Relaxed structures: Be3ZnO4

In Be3ZnO4, a fraction x of the Zn atoms was replaced by Cd. Every composition used one cell of 16 atoms with 2 of these sites, and the atoms and the lattice relaxed.

Be3CdO4 (Amm2), relaxed in PBEsol (Quantum ESPRESSO):
{"group": "Amm2", "cell": {"a": 2.804, "b": 6.908, "c": 7.746}, "sites": [["Be", "2a", 0, 0, 0.6869], ["Be", "4e", 0.5, 0.1754, 0.0002], ["Cd", "2a", 0, 0, 0.3214], ["O", "2b", 0.5, 0, 0.1235], ["O", "2b", 0.5, 0, 0.8038], ["O", "4d", 0, 0.1996, 0.532]]}
